Orthorhombic Rb2KFe2O4 from first principles

The starting structure is that of K3Ni2O4 (Cmcm), with Ni replaced by Fe, and the K on one of its sites replaced by Rb.

Method
VASP relaxed the atoms and the lattice in PBE+U, with PBE PAW potentials (O, K_sv, Fe_pv, Rb_sv), a 520 eV cutoff, Gaussian smearing of 0.05 eV, U = 5.3 eV on Fe d and 4×4×2 k-points along the computed cell's own vectors. r2SCAN was run once at that geometry, with no U, from the same starting spins. The spins are collinear and spin–orbit coupling is left out, so no moment has an orbital part. An atom's moment is the part within a sphere round it, so the atoms' moments needn't add up to the cell's. In a test, such moments on V to Ni lay typically 0.2 to 0.4 μB from measured ordered moments. In a test, a search of spin orders like the one below ended with antiparallel spins for three in four known antiferromagnets, and with parallel ones for seven in eight ferromagnets.

Computing times, on virtual CPUs of a shared Intel Xeon server
Method | k-points | Work | Runs | Total CPU time
PBE+U (VASP) | 4×4×2 | 1 cell of 18 atoms, relaxed | 9 | 3.5 h
r2SCAN (VASP) | 4×4×2 | 1 cell of 18 atoms, fixed geometry | 1 | 60 min
A total includes any relaxation, mostly from another method's geometry, and further runs for band edges, spin states, other properties or references, whose cells and meshes can differ.

The PBE+U formation energy is against the pure elements, each relaxed by the same method but with no U on Fe. It includes the fitted corrections of Wang et al. (2021) that the Materials Project uses: −0.687 eV for each O and −2.256 eV for each Fe. In a test on known compounds, such values lay typically 0.05 eV per atom from measured enthalpies, and over 0.18 in one case of ten. It doesn't show whether the crystal is stable against other compounds.

Structure
The crystal is orthorhombic (Cmcm). Its 18-atom cell in extended XYZ format, in Å:
18
Lattice="3.1885 -4.9499 0 3.1885 4.9499 0 0 0 11.249" pbc="T T T"
O 1.894 -0.546 6.884
O 1.894 -0.546 9.989
O 4.483 -0.546 6.884
O 1.894 0.546 1.26
O 4.483 0.546 4.365
O 4.483 -0.546 9.989
O 1.894 0.546 4.365
O 4.483 0.546 1.26
K 3.188 -3.345 2.812
K 3.188 3.345 8.437
Fe 3.188 -0.469 8.437
Fe 3.188 0 5.625
Fe 3.188 0 0
Fe 3.188 0.469 2.812
Rb 3.188 -3.409 6.399
Rb 3.188 3.409 0.775
Rb 3.188 3.409 4.85
Rb 3.188 -3.409 10.474

Spin moments in μB, in the same order of atoms:
PBE+U: 0.07 0.07 0.07 0.07 0.07 0.07 0.07 0.07 0.00 0.00 3.71 −3.02 −3.02 3.71 0.00 0.00 0.00 0.00
r2SCAN: 0.05 0.05 0.05 0.05 0.05 0.05 0.05 0.05 0.00 0.00 3.59 −2.77 −2.77 3.59 0.00 0.00 0.00 0.00

Results
Property | Method and value
Net spin moment of the 18-atom cell | PBE+U gives 2.00 μB, r2SCAN gives 1.99 μB
Formation energy | PBE+U gives −1.567 eV/atom
Volume | PBE+U gives 19.73 Å³ per atom

In PBE+U the state given has antiparallel spins that don't cancel, and a gap at the computed k-points. Its spins started with sizes of 5 μB on Fe. The crystal was first relaxed from a start with parallel spins, and two other patterns of signs were then tried at that geometry. The lower lay 5 meV per atom of Fe below the first state, so it was relaxed in its turn and is the one given. The first had parallel spins, with a net moment of 14.00 μB for this cell. So small a difference leaves the true order open. The relaxation kept the symmetry of the atoms and their starting spins. Any distortions of under 0.02 Å were then averaged out.